Relaxed structures: SnGe

Biaxial strain was applied to SnGe in the (110) plane. Positive strain is tensile. The atoms and the rest of the lattice relaxed, so that the only stress is the imposed one.

SnGe (F-43m), -0.5% biaxial strain in the (110) plane, relaxed in PBE (ABINIT):
{"group": "Imm2", "cell": {"a": 4.377, "b": 4.413, "c": 6.19}, "sites": [["Ge", "2a", 0, 0, 0.4993], ["Sn", "2b", 0, 0.5, 0.2507]]}

SnGe (F-43m), -1% biaxial strain in the (110) plane, relaxed in PBE (ABINIT):
{"group": "Imm2", "cell": {"a": 4.355, "b": 4.427, "c": 6.159}, "sites": [["Ge", "2a", 0, 0, 0.4986], ["Sn", "2b", 0, 0.5, 0.2514]]}

SnGe (F-43m), -1.5% biaxial strain in the (110) plane, relaxed in PBE (ABINIT):
{"group": "Imm2", "cell": {"a": 4.333, "b": 4.442, "c": 6.128}, "sites": [["Ge", "2a", 0, 0, 0.4979], ["Sn", "2b", 0, 0.5, 0.2521]]}

SnGe (F-43m), -1.5% biaxial strain in the (110) plane, other dimensions held, relaxed in PBE (ABINIT):
{"group": "Imm2", "cell": {"a": 4.333, "b": 4.399, "c": 6.128}, "sites": [["Ge", "2a", 0, 0, 0.4987], ["Sn", "2b", 0, 0.5, 0.2513]]}
